B2TeSeS2 (P-1)

This crystal was modelled from BSeS (P-1) by replacing 50% of the Se by Te in an ordered pattern.

HSE06+D3: hybrid DFT (VASP), gave the structure
r2SCAN+D3(BJ): meta-GGA DFT (our DFT code), relaxed for itself
PET-MAD-S 1.6+D3(BJ): machine-learned potential, relaxed for itself

Computing times, on virtual CPUs of a shared AMD EPYC server
Method | k-points | One run
HSE06+D3 (VASP) | 3×3×3 | not given
r2SCAN+D3(BJ) (our DFT code) | 5×4×4 | 1.7 min on 1 CPU
r2SCAN (our DFT code) | 5×4×4 | 54 s on 1 CPU
DD-r2SCANH (VASP) | 3×3×2 | not given
PET-MAD-S 1.6+D3(BJ) | n/a | under 1 s on 1 CPU
One run is the wall time to compute the 12-atom cell from scratch, at fixed geometry with those k-points, plus any analysis of its bands, orbitals and charges, which differs between methods. One run of DD-r2SCANH (VASP) leaves out the run for its permittivity. Semilocal runs correct the energies, forces and stresses of HSE06+D3 (VASP) for a coarse k-mesh, and a single run's time leaves them out.

Spin-orbit coupling is left out of the properties listed below, though the crystal holds Te. The formation energy's elemental references include the S8 molecule. HSE06+D3 (VASP): In tests on layered crystals, this functional mostly had a layer's own lattice within 1%, but put the layers 2 to 3% too far apart. The HSE06+D3 k-mesh is coarse, which can put its gap about 0.05 eV off.

The crystal is triclinic (P-1). Its primitive cell in POSCAR format:
B2TeSeS2
1.0
-2.3708 5.6406 0.2631
-2.6288 -0.1013 6.5248
6.4796 5.5537 -0.2348
B S Se Te
4 4 2 2
Direct
0.7988 0.3471 0.2675
0.2841 0.3608 0.7768
0.7159 0.6392 0.2232
0.2012 0.6529 0.7325
0.0895 0.4272 0.6671
0.6147 0.4096 0.1485
0.3853 0.5904 0.8515
0.9105 0.5728 0.3329
0.8585 0.1096 0.3287
0.1415 0.8904 0.6713
0.3971 0.0789 0.811
0.6029 0.9211 0.189

Band gap (eV): HSE06+D3 gives 2.40, r2SCAN+D3(BJ) gives 1.65
Formation energy (eV/atom): r2SCAN+D3(BJ) gives −0.218, PET-MAD-S 1.6+D3(BJ) gives −0.249
Volume per atom (Å³): HSE06+D3 gives 26.43, r2SCAN+D3(BJ) gives 24.55, PET-MAD-S 1.6+D3(BJ) gives 25.29
Bulk modulus (GPa): PET-MAD-S 1.6+D3(BJ) gives 12

In HSE06+D3 the gap is indirect. Local-orbital LDA in the program CP2K disagrees on the volume per atom, giving 22.30 Å³. The hybrid DD-r2SCANH in the program VASP disagrees on the band gap, giving 3.01 eV.

At 0 K, PET-MAD-S 1.6+D3(BJ) finds no imaginary vibration in a supercell of 24 atoms.